Relaxed structures: ZnSnO3

A uniaxial stress strained ZnSnO3 along [001]. Positive strain is tensile. Indices refer to the conventional cell of the ordered crystal (C2/m). The atoms and the rest of the lattice relaxed, so that the only stress is the imposed one.

ZnSnO3 (C2/m), -3% uniaxial strain along [001], relaxed in LDA (VASP):
{"group": "C2/m", "cell": {"a": 12.857, "b": 3.221, "c": 5.805, "beta": 102.58}, "sites": [["O", "4i", 0.0021, 0.5, 0.2579], ["O", "4i", 0.1689, 0, 0.0902], ["O", "4i", 0.1752, 0, 0.5558], ["Sn", "4i", 0.1588, 0.5, 0.2975], ["Zn", "4i", 0.0771, 0, 0.7751]]}

ZnSnO3 (C2/m), -1.5% uniaxial strain along [001], relaxed in LDA (VASP):
{"group": "C2/m", "cell": {"a": 12.794, "b": 3.219, "c": 5.894, "beta": 103.25}, "sites": [["O", "4i", 0.0006, 0.5, 0.7432], ["O", "4i", 0.1688, 0, 0.0963], ["O", "4i", 0.175, 0, 0.5557], ["Sn", "4i", 0.1571, 0.5, 0.3003], ["Zn", "4i", 0.0808, 0, 0.7792]]}

ZnSnO3 (C2/m), +1.5% uniaxial strain along [001], relaxed in LDA (VASP):
{"group": "C2/m", "cell": {"a": 12.652, "b": 3.213, "c": 6.074, "beta": 104.48}, "sites": [["O", "4i", 0.0058, 0.5, 0.7457], ["O", "4i", 0.1685, 0, 0.1068], ["O", "4i", 0.1743, 0, 0.5547], ["Sn", "4i", 0.1542, 0.5, 0.3049], ["Zn", "4i", 0.0881, 0, 0.7871]]}

ZnSnO3 (C2/m), +3% uniaxial strain along [001], relaxed in LDA (VASP):
{"group": "C2/m", "cell": {"a": 12.569, "b": 3.21, "c": 6.164, "beta": 104.96}, "sites": [["O", "4i", 0.0084, 0.5, 0.7474], ["O", "4i", 0.1686, 0, 0.1114], ["O", "4i", 0.1738, 0, 0.554], ["Sn", "4i", 0.153, 0.5, 0.307], ["Zn", "4i", 0.0917, 0, 0.7915]]}

ZnSnO3 (C2/m), +3% uniaxial strain along [001], other dimensions held, relaxed in LDA (VASP):
{"group": "C2/m", "cell": {"a": 12.748, "b": 3.216, "c": 6.164, "beta": 104.3}, "sites": [["O", "4i", 0.0063, 0.5, 0.7439], ["O", "4i", 0.1656, 0, 0.1107], ["O", "4i", 0.1749, 0, 0.5575], ["Sn", "4i", 0.1532, 0.5, 0.3093], ["Zn", "4i", 0.0887, 0, 0.7915]]}
